Relaxed structures: Pd2AuZn

The outermost plane of Au on both faces of a (110) film of Pd2AuZn was replaced by Mg, Cu or Ag. The film has 16 atoms in its cell. They relaxed, at the in-plane lattice that an earlier step gave it.

A (110) film of Pd2AuZn, about 9 Å thick, relaxed in PBEsol:
16
Lattice="4.3881 0 0 0 6.2058 0 0 0 19.5822" pbc="T T F"
Au 2.194 3.103 6.268
Zn 2.194 0 6.532
Pd 0 1.564 6.639
Pd 0 4.642 6.639
Pd 2.194 1.6 8.571
Pd 2.194 4.606 8.571
Au 0 0 8.785
Zn 0 3.103 8.821
Zn 2.194 0 10.762
Au 2.194 3.103 10.798
Pd 0 1.503 11.011
Pd 0 4.703 11.011
Pd 2.194 1.539 12.943
Pd 2.194 4.666 12.943
Zn 0 3.103 13.051
Au 0 0 13.314

A (110) film of Pd2AuZn, about 9 Å thick, relaxed in r2SCAN:
16
Lattice="4.3881 0 0 0 6.2058 0 0 0 19.5822" pbc="T T F"
Au 2.194 3.103 6.183
Zn 2.194 0 6.485
Pd 0 1.536 6.589
Pd 0 4.669 6.589
Pd 2.194 1.614 8.537
Pd 2.194 4.592 8.537
Au 0 0 8.787
Zn 0 3.103 8.802
Zn 2.194 0 10.78
Au 2.194 3.103 10.795
Pd 0 1.489 11.046
Pd 0 4.716 11.046
Pd 2.194 1.567 12.993
Pd 2.194 4.639 12.993
Zn 0 3.103 13.097
Au 0 0 13.399

A (110) film of Pd2AuZn, about 9 Å thick, with Mg for the outermost Au, relaxed in PBEsol:
16
Lattice="4.3881 0 0 0 6.2058 0 0 0 20.0464" pbc="T T F"
Mg 2.194 3.103 6.393
Zn 2.194 0 6.774
Pd 0 1.616 6.91
Pd 0 4.59 6.91
Pd 2.194 1.642 8.746
Pd 2.194 4.564 8.746
Au 0 0 9.035
Zn 0 3.103 9.107
Zn 2.194 0 10.939
Au 2.194 3.103 11.012
Pd 0 1.461 11.3
Pd 0 4.745 11.3
Pd 2.194 1.487 13.136
Pd 2.194 4.719 13.136
Zn 0 3.103 13.272
Mg 0 0 13.653

A (110) film of Pd2AuZn, about 9 Å thick, with Mg for the outermost Au, relaxed in r2SCAN:
16
Lattice="4.3881 0 0 0 6.2058 0 0 0 20.0464" pbc="T T F"
Mg 2.194 3.103 6.362
Zn 2.194 0 6.72
Pd 0 1.597 6.859
Pd 0 4.609 6.859
Pd 2.194 1.645 8.714
Pd 2.194 4.56 8.714
Au 0 0 9.04
Zn 0 3.103 9.068
Zn 2.194 0 10.979
Au 2.194 3.103 11.007
Pd 0 1.458 11.332
Pd 0 4.748 11.332
Pd 2.194 1.506 13.187
Pd 2.194 4.7 13.187
Zn 0 3.103 13.326
Mg 0 0 13.685

A (110) film of Pd2AuZn, about 9 Å thick, with Cu for the outermost Au, relaxed in PBEsol:
16
Lattice="4.3881 0 0 0 6.2058 0 0 0 20.0464" pbc="T T F"
Cu 2.194 3.103 6.732
Zn 2.194 0 6.836
Pd 0 1.684 6.902
Pd 0 4.522 6.902
Pd 2.194 1.63 8.816
Pd 2.194 4.576 8.816
Au 0 0 8.966
Zn 0 3.103 9.089
Zn 2.194 0 10.958
Au 2.194 3.103 11.081
Pd 0 1.473 11.23
Pd 0 4.733 11.23
Pd 2.194 1.419 13.145
Pd 2.194 4.787 13.145
Zn 0 3.103 13.21
Cu 0 0 13.315

A (110) film of Pd2AuZn, about 9 Å thick, with Cu for the outermost Au, relaxed in r2SCAN:
16
Lattice="4.3881 0 0 0 6.2058 0 0 0 20.0464" pbc="T T F"
Cu 2.194 3.103 6.69
Zn 2.194 0 6.796
Pd 0 1.663 6.847
Pd 0 4.543 6.847
Pd 2.194 1.636 8.795
Pd 2.194 4.57 8.795
Au 0 0 8.961
Zn 0 3.103 9.048
Zn 2.194 0 10.999
Au 2.194 3.103 11.086
Pd 0 1.467 11.251
Pd 0 4.738 11.251
Pd 2.194 1.44 13.2
Pd 2.194 4.766 13.2
Zn 0 3.103 13.251
Cu 0 0 13.356

A (110) film of Pd2AuZn, about 9 Å thick, with Ag for the outermost Au, relaxed in PBEsol:
16
Lattice="4.3881 0 0 0 6.2058 0 0 0 20.0464" pbc="T T F"
Ag 2.194 3.103 6.443
Zn 2.194 0 6.766
Pd 0 1.551 6.891
Pd 0 4.655 6.891
Pd 2.194 1.613 8.774
Pd 2.194 4.592 8.774
Au 0 0 9.042
Zn 0 3.103 9.051
Zn 2.194 0 10.995
Au 2.194 3.103 11.004
Pd 0 1.489 11.272
Pd 0 4.716 11.272
Pd 2.194 1.552 13.156
Pd 2.194 4.654 13.156
Zn 0 3.103 13.28
Ag 0 0 13.603

A (110) film of Pd2AuZn, about 9 Å thick, with Ag for the outermost Au, relaxed in r2SCAN:
16
Lattice="4.3881 0 0 0 6.2058 0 0 0 20.0464" pbc="T T F"
Ag 2.194 3.103 6.357
Zn 2.194 0 6.723
Pd 0 1.526 6.84
Pd 0 4.68 6.84
Pd 2.194 1.625 8.739
Pd 2.194 4.58 8.739
Au 0 0 9.045
Zn 0 3.103 9.017
Zn 2.194 0 11.03
Au 2.194 3.103 11.001
Pd 0 1.478 11.307
Pd 0 4.728 11.307
Pd 2.194 1.577 13.207
Pd 2.194 4.628 13.207
Zn 0 3.103 13.324
Ag 0 0 13.69
